Crystal record: Pb4SnSeTe4 (I4mm)

The starting structure is that of Pb5SeTe4 (I4/mmm), with 1/5 of the Pb replaced by Sn in one ordered arrangement.

How was it computed?
HSE06: hybrid DFT, gave the structure
r2SCAN: meta-GGA DFT, relaxed for itself
r2SCAN+SOC: meta-GGA DFT, at the HSE06 geometry

Computing times, on virtual CPUs of a shared AMD EPYC server
Method | k-points | One run
HSE06 | 6×6×6 | 99 s on 12 CPUs
r2SCAN | 6×6×6 | 2.3 min on 1 CPU
r2SCAN+SOC | 6×6×6 | 1.8 min on 4 CPUs
HISS | 3×3×3 | 63 s on 2 CPUs
One run is the wall time to compute the 10-atom cell from scratch, at fixed geometry with those k-points, plus any analysis of its bands, orbitals and charges, which differs between methods.

Where are the atoms?
data_Pb4SnSeTe4
_symmetry_space_group_name_H-M 'I4mm'
_symmetry_Int_Tables_number 107
_cell_length_a 4.546
_cell_length_b 4.546
_cell_length_c 32.307
_cell_angle_alpha 90
_cell_angle_beta 90
_cell_angle_gamma 90
loop_
_atom_site_label
_atom_site_fract_x
_atom_site_fract_y
_atom_site_fract_z
Se1 0 0 0.495
Sn1 0 0 0.4074
Te1 0 0 0.0973
Te2 0 0 0.6967
Te3 0 0 0.2997
Te4 0 0 0.8996
Pb1 0 0 0.802
Pb2 0 0 0.5998
Pb3 0 0 0.2028
Pb4 0 0 0.9997

Sn has 1 Se at 2.83 and 5 Te at 3.22 to 3.48 Å.

What is known of its stability?
The polar vibrations of monochalcogenides of Ge, Sn or Pb are sensitive to the pseudopotential, the basis and, with a narrow gap or none, the k-mesh. Under one functional, two programs can differ on them by tens of cm⁻¹, and even on whether the cell is stable, so a difference between methods needn't come from the functional. At 0 K, PBEsol in a DFT program finds it unstable, with imaginary vibration at the zone centre (down to 27i cm⁻¹).

What does the calculation predict?
Property | HSE06 | r2SCAN | r2SCAN+SOC
Band gap (eV) | 0.61 | 0.50 | 0.06
Formation energy (eV/atom) | −0.443 | −0.480 | n/a
Volume per atom (Å³) | 33.39 | 33.66 | n/a
Harmonic-mean electron mass (m_e) | n/a | 0.335 | n/a
Harmonic-mean hole mass (m_e) | n/a | 0.19 | n/a

In HSE06 the gap is direct.